Crystal record: Cs2RhCl3I3 (R3m)

This crystal was derived from Cs2PtCl3I3 (R3m; itself made from Cs2PtI6 by substitution) by replacing Pt by Rh.

The geometry is from PBE (Quantum ESPRESSO, 60 Ry cutoff) under symmetry constraints. Values from the machine-learned potential SevenNet-l3i5 and PBEsol (VASP) follow a separate relaxation.

Computing times, on virtual CPUs of a shared server
Method | k-points | One run
PBE (Quantum ESPRESSO) | 5×5×5 | 2.7 min on 16 CPUs
PBEsol (VASP) | 5×5×5 | not given
SevenNet-l3i5 | n/a | under 1 s on 1 CPU
One run is the wall time to compute the 9-atom cell from scratch, at fixed geometry with those k-points, plus any analysis of its bands, orbitals and charges, which differs between methods.

A machine-learned potential finds that this structure, once disturbed, distorts and gains at least 11 meV per atom. The density of states is a broadened average over interpolated bands, and can be 20% or more from the value at the Fermi level itself. PBE often misses the gap of magnetic compounds like this one. The formation energy's elemental references include the I2 molecule. The spins were started parallel, and another order may lie lower. A review of the runs doubts the spin moment per atom from PBEsol (VASP), as the smearing may have much effect on the result.

data_Cs2RhCl3I3
_symmetry_space_group_name_H-M 'R3m'
_symmetry_Int_Tables_number 160
_cell_length_a 7.896
_cell_length_b 7.896
_cell_length_c 19.537
_cell_angle_alpha 90
_cell_angle_beta 90
_cell_angle_gamma 120
loop_
_atom_site_label
_atom_site_fract_x
_atom_site_fract_y
_atom_site_fract_z
Cl1 0.524 0.048 0.2577
I1 0.1588 0.3175 0.0742
Cs1 0 0 0.2462
Cs2 0 0 0.764
Rh1 0 0 0.9941

At 0 K, SevenNet-l3i5 finds a vibration that is very soft or unstable.

Property | Method and value
Formation energy (eV/atom) | PBE gives −1.078, SevenNet-l3i5 gives −1.109, PBEsol gives −1.128
Spin moment per atom (μB) | PBE gives 0.10, PBEsol gives 0.11
Volume per atom (Å³) | PBE gives 39.07, SevenNet-l3i5 gives 38.66, PBEsol gives 34.19
Density of states at E_F (states/eV per atom) | PBE gives 1.00, PBEsol gives 0.94

It has no band gap in PBE, and the states at the Fermi level are mainly I p and Rh d.